Relaxed structures: SnSb2Se2Te2

In SnSb2Se2Te2, one Te atom in 8 (site 2 of 2) was replaced by As or Bi. All runs used one cell of 28 atoms, in which the atoms and the lattice relaxed.

SnSb2Se2Te2 (R3m), relaxed in rev-vdW-DF2 (VASP):
{"group": "R3m", "cell": {"a": 4.228, "c": 40.694}, "sites": [["Sb", "3a", 0, 0, 0.5749], ["Sb", "3a", 0, 0, 0.9964], ["Se", "3a", 0, 0, 0.1352], ["Se", "3a", 0, 0, 0.2873], ["Sn", "3a", 0, 0, 0.4336], ["Te", "3a", 0, 0, 0.7069], ["Te", "3a", 0, 0, 0.8658]]}

SnSb2Se2Te2 (R3m), relaxed in r2SCAN+rVV10 (VASP):
{"group": "R3m", "cell": {"a": 4.197, "c": 41.359}, "sites": [["Sb", "3a", 0, 0, 0.0036], ["Sb", "3a", 0, 0, 0.4235], ["Se", "3a", 0, 0, 0.7123], ["Se", "3a", 0, 0, 0.8672], ["Sn", "3a", 0, 0, 0.5675], ["Te", "3a", 0, 0, 0.1317], ["Te", "3a", 0, 0, 0.2942]]}

As substituting for Te (site 2 of 2) in SnSb2Se2Te2 (R3m), 1 in 8, relaxed in rev-vdW-DF2 (VASP):
{"group": "R3m", "cell": {"a": 8.374, "c": 40.536}, "sites": [["As", "3a", 0, 0, 0.7059], ["Sb", "3a", 0, 0, 0.5728], ["Sb", "3a", 0, 0, 0.9957], ["Sb", "9b", 0.1692, 0.3383, 0.9093], ["Sb", "9b", 0.1753, 0.3506, 0.333], ["Se", "3a", 0, 0, 0.1318], ["Se", "3a", 0, 0, 0.2865], ["Se", "9b", 0.0004, 0.5002, 0.2875], ["Se", "9b", 0.1672, 0.3344, 0.4684], ["Sn", "3a", 0, 0, 0.4332], ["Sn", "9b", 0.0075, 0.5037, 0.4314], ["Te", "3a", 0, 0, 0.866], ["Te", "9b", 0.0018, 0.5009, 0.7083], ["Te", "9b", 0.0035, 0.5018, 0.8647]]}

As substituting for Te (site 2 of 2) in SnSb2Se2Te2 (R3m), 1 in 8, relaxed in r2SCAN+rVV10 (VASP):
{"group": "R3m", "cell": {"a": 8.32, "c": 40.969}, "sites": [["As", "3a", 0, 0, 0.7048], ["Sb", "3a", 0, 0, 0.574], ["Sb", "3a", 0, 0, 0.9958], ["Sb", "9b", 0.1689, 0.3379, 0.9106], ["Sb", "9b", 0.1753, 0.3506, 0.3333], ["Se", "3a", 0, 0, 0.1299], ["Se", "3a", 0, 0, 0.2865], ["Se", "9b", 0.1668, 0.3337, 0.6214], ["Se", "9b", 0.167, 0.334, 0.4661], ["Sn", "3a", 0, 0, 0.4321], ["Sn", "9b", 0.0065, 0.5032, 0.4305], ["Te", "3a", 0, 0, 0.8678], ["Te", "9b", 0.002, 0.501, 0.7077], ["Te", "9b", 0.0032, 0.5016, 0.8668]]}

Bi substituting for Te (site 2 of 2) in SnSb2Se2Te2 (R3m), 1 in 8, relaxed in rev-vdW-DF2 (VASP):
{"group": "R3m", "cell": {"a": 8.422, "c": 40.819}, "sites": [["Bi", "3a", 0, 0, 0.2907], ["Sb", "3a", 0, 0, 0.0055], ["Sb", "3a", 0, 0, 0.4268], ["Sb", "9b", 0.003, 0.5015, 0.4246], ["Sb", "9b", 0.0042, 0.5021, 0.002], ["Se", "3a", 0, 0, 0.7159], ["Se", "3a", 0, 0, 0.8645], ["Se", "9b", 0.0011, 0.5005, 0.7129], ["Se", "9b", 0.167, 0.3339, 0.1981], ["Sn", "3a", 0, 0, 0.5673], ["Sn", "9b", 0.167, 0.3339, 0.8996], ["Te", "3a", 0, 0, 0.1343], ["Te", "9b", 0.1674, 0.3348, 0.6262], ["Te", "9b", 0.1674, 0.3348, 0.4681]]}

Bi substituting for Te (site 2 of 2) in SnSb2Se2Te2 (R3m), 1 in 8, relaxed in r2SCAN+rVV10 (VASP):
{"group": "R3m", "cell": {"a": 8.344, "c": 41.775}, "sites": [["Bi", "3a", 0, 0, 0.7083], ["Sb", "3a", 0, 0, 0.5743], ["Sb", "3a", 0, 0, 0.9929], ["Sb", "9b", 0.1678, 0.3357, 0.9106], ["Sb", "9b", 0.1681, 0.3362, 0.332], ["Se", "3a", 0, 0, 0.1329], ["Se", "3a", 0, 0, 0.2843], ["Se", "9b", 0.0007, 0.5003, 0.1326], ["Se", "9b", 0.1681, 0.3362, 0.6208], ["Sn", "3a", 0, 0, 0.4311], ["Sn", "9b", 0.0016, 0.5008, 0.4328], ["Te", "3a", 0, 0, 0.8684], ["Te", "9b", 0.0017, 0.5008, 0.868], ["Te", "9b", 0.003, 0.5015, 0.7058]]}
